Relaxed structures: VCoSi

One point defect at a time was put into VCoSi: V-on-Si antisite; Si-on-V antisite; Co vacancy. The perfect cell has 24 atoms. Its lattice was held, and the atoms relaxed.

A neutral V-on-Si antisite in VCoSi (F-43m), 24-atom cell, spin-polarized, relaxed in PBE:
{"group": "F-43m", "cell": {"a": 10.838}, "sites": [["Co", "16e", 0.1232, 0.1232, 0.1232], ["Co", "16e", 0.1251, 0.1251, 0.6251], ["Si", "4b", 0, 0, 0.5], ["Si", "24g", 0, 0.25, 0.75], ["V", "4a", 0, 0, 0], ["V", "4c", 0.25, 0.25, 0.25], ["V", "4d", 0.25, 0.25, 0.75], ["V", "24f", 0, 0, 0.2546]]}

A neutral Si-on-V antisite in VCoSi (F-43m), 24-atom cell, spin-polarized, relaxed in PBE:
{"group": "F-43m", "cell": {"a": 10.838}, "sites": [["Co", "16e", 0.1247, 0.1247, 0.6247], ["Co", "16e", 0.1249, 0.1249, 0.1249], ["Si", "4a", 0, 0, 0], ["Si", "4b", 0, 0, 0.5], ["Si", "4d", 0.25, 0.25, 0.75], ["Si", "24g", 0.0005, 0.25, 0.75], ["V", "4c", 0.25, 0.25, 0.25], ["V", "24f", 0, 0, 0.2499]]}

A neutral Co vacancy in VCoSi (F-43m), 24-atom cell, spin-polarized, relaxed in PBE:
{"group": "F-43m", "cell": {"a": 10.838}, "sites": [["Co", "4b", 0, 0, 0.5], ["Co", "24g", 0.0002, 0.25, 0.25], ["Si", "16e", 0.1271, 0.1271, 0.8729], ["Si", "16e", 0.1278, 0.1278, 0.3722], ["V", "16e", 0.1144, 0.1144, 0.1144], ["V", "16e", 0.1232, 0.1232, 0.6232]]}
